Relaxed structures: CaLa2TiO6

In CaLa2TiO6, every Ca atom was replaced by Sr or Pb. Each began in the structure of CaLa2TiO6, and the atoms and the lattice relaxed within its symmetry.

CaLa2TiO6 (R-3), relaxed in r2SCAN+rVV10:
{"group": "R-3", "cell": {"a": 5.832, "c": 13.687}, "sites": [["Ca", "3a", 0, 0, 0], ["La", "6c", 0, 0, 0.2583], ["O", "18f", 0.0361, 0.4212, 0.2493], ["Ti", "3b", 0, 0, 0.5]]}

CaLa2TiO6 (R-3), relaxed in r2SCANh:
{"group": "R-3", "cell": {"a": 5.839, "c": 13.73}, "sites": [["Ca", "3a", 0, 0, 0], ["La", "6c", 0, 0, 0.2594], ["O", "18f", 0.0375, 0.4216, 0.2493], ["Ti", "3b", 0, 0, 0.5]]}

SrLa2TiO6 (R-3), relaxed in r2SCAN+rVV10:
{"group": "R-3", "cell": {"a": 6.013, "c": 13.876}, "sites": [["La", "6c", 0, 0, 0.2669], ["O", "18f", 0.0272, 0.2778, 0.5838], ["Sr", "3a", 0, 0, 0], ["Ti", "3b", 0, 0, 0.5]]}

SrLa2TiO6 (R-3), relaxed in r2SCANh:
{"group": "R-3", "cell": {"a": 6.02, "c": 13.939}, "sites": [["La", "6c", 0, 0, 0.2684], ["O", "18f", 0.0262, 0.2763, 0.5838], ["Sr", "3a", 0, 0, 0], ["Ti", "3b", 0, 0, 0.5]]}

PbLa2TiO6 (R-3), relaxed in HSE06:
{"group": "R-3", "cell": {"a": 6.075, "c": 14.039}, "sites": [["La", "6c", 0, 0, 0.2718], ["O", "18f", 0.0153, 0.2675, 0.584], ["Pb", "3a", 0, 0, 0], ["Ti", "3b", 0, 0, 0.5]]}

PbLa2TiO6 (R-3), relaxed in r2SCAN+rVV10:
{"group": "R-3", "cell": {"a": 6.069, "c": 13.866}, "sites": [["La", "6c", 0, 0, 0.2673], ["O", "18f", 0.0187, 0.2709, 0.584], ["Pb", "3a", 0, 0, 0], ["Ti", "3b", 0, 0, 0.5]]}

PbLa2TiO6 (R-3), relaxed in r2SCANh:
{"group": "R-3", "cell": {"a": 6.074, "c": 13.952}, "sites": [["La", "6c", 0, 0, 0.2691], ["O", "18f", 0.0177, 0.2694, 0.5839], ["Pb", "3a", 0, 0, 0], ["Ti", "3b", 0, 0, 0.5]]}

SrLa2TiO6 (R-3), held on the lattice of CaLa2TiO6, relaxed in HSE06:
{"group": "R-3", "cell": {"a": 5.846, "c": 13.752}, "sites": [["La", "6c", 0, 0, 0.2635], ["O", "18f", 0.0318, 0.2826, 0.5827], ["Sr", "3a", 0, 0, 0], ["Ti", "3b", 0, 0, 0.5]]}

SrLa2TiO6 (R-3), held on the lattice of CaLa2TiO6, relaxed in PBEsol:
{"group": "R-3", "cell": {"a": 5.827, "c": 13.634}, "sites": [["La", "6c", 0, 0, 0.2628], ["O", "18f", 0.032, 0.2835, 0.5833], ["Sr", "3a", 0, 0, 0], ["Ti", "3b", 0, 0, 0.5]]}

SrLa2TiO6 (R-3), held on the lattice of CaLa2TiO6, relaxed in r2SCAN:
{"group": "R-3", "cell": {"a": 5.851, "c": 13.755}, "sites": [["La", "6c", 0, 0, 0.2613], ["O", "18f", 0.0333, 0.2844, 0.5824], ["Sr", "3a", 0, 0, 0], ["Ti", "3b", 0, 0, 0.5]]}

SrLa2TiO6 (R-3), held on the lattice of CaLa2TiO6, relaxed in r2SCAN+rVV10:
{"group": "R-3", "cell": {"a": 5.832, "c": 13.687}, "sites": [["La", "6c", 0, 0, 0.2601], ["O", "18f", 0.0345, 0.2854, 0.5823], ["Sr", "3a", 0, 0, 0], ["Ti", "3b", 0, 0, 0.5]]}

SrLa2TiO6 (R-3), held on the lattice of CaLa2TiO6, relaxed in r2SCANh:
{"group": "R-3", "cell": {"a": 5.839, "c": 13.73}, "sites": [["La", "6c", 0, 0, 0.2613], ["O", "18f", 0.0337, 0.2843, 0.5823], ["Sr", "3a", 0, 0, 0], ["Ti", "3b", 0, 0, 0.5]]}
